Tetragonal W2CuPt from first principles

This crystal was derived from W2RuPt (P4/mmm) by replacing Ru by Cu.

How was it computed?
Our DFT code relaxed the cell in r2SCAN, with our DFT code's soft PAW datasets, plane waves to 500 eV, Gaussian smearing of 0.1 eV. A copy was also relaxed with the hybrid HSE06 (our DFT code).

Computing times, on virtual CPUs of a shared AMD EPYC server
Method | k-points | One run
r2SCAN (our DFT code) | 9×9×9 | 30 s on 1 CPU
MS2 (GPAW) | 9×9×9 | not given
HSE06 (our DFT code) | 7×7×7 | 39 s on 2 CPUs
One run is the wall time to compute the 4-atom cell from scratch, at fixed geometry with those k-points, plus any analysis of its bands, orbitals and charges, which differs between methods.

The plasma energy is the unscreened one, from the bands' slopes on the Fermi surface, which was sampled on a fine grid of its own, and not on the k-mesh. It is not the plasmon's energy, which is shifted by transitions between bands. Among metals that have been measured, Drude fits to optical data mostly come within 10% of such values for simple and noble metals. They are up to about 40% lower for transition metals and their compounds, and lower still for strongly correlated ones. The mean over directions is a root mean square. Spin-orbit coupling can matter with Pt and W: in tests on metals with 5d elements, it lowered the plasma energy by 5% typically and 17% at most. The resistivity is only the part that phonons cause in a perfect, ordered crystal, by the Boltzmann equation with harmonic phonons and no thermal expansion. In tests, half of 74 compounds measured 1.1 to 2 times r2SCAN's value, or 1.2 to 2.1 times PBEsol's, in part from their defects. A quarter measured more, carbides often several times as much, and a few about a third less than was computed. Spin-orbit coupling is left out, and can matter with Pt or W: in tests with Ta, W, Re, Ir and Pt, leaving it out put the resistivity 4 to 36% low. The mean over directions is the inverse of the mean conductivity, and is near a polycrystal's value. HSE06 tends to make a metal's bands too wide and its moments too large, so a GGA is often nearer to measurement.

Where are the atoms?
The crystal is tetragonal (P4/mmm). Its primitive cell in extended XYZ format, in Å:
4
Lattice="3.7627 0 0 0 3.7627 0 0 0 4.1184" pbc="T T T"
Cu 0 0 0
W 0 1.881 2.059
W 1.881 0 2.059
Pt 1.881 1.881 0

What is known of its stability?
At 0 K, r2SCAN finds no imaginary vibration in a supercell of 108 atoms, though the machine-learned potential PET-MAD-S 1.6 finds it unstable, with imaginary vibration in a supercell of 32 atoms (down to 56i cm⁻¹). In r2SCAN it is unstable against its elements.

What does the calculation predict?
Property | r2SCAN | HSE06
Formation energy (eV/atom) | 0.120 | 0.176
Volume per atom (Å³) | 14.58 | 14.52
Resistivity from phonons at 300 K (mean over directions), in μΩ cm | 22.6 | n/a
Drude plasma energy (mean over directions), in eV | 6.38 | n/a

It has no band gap in r2SCAN. It has none in HSE06 either.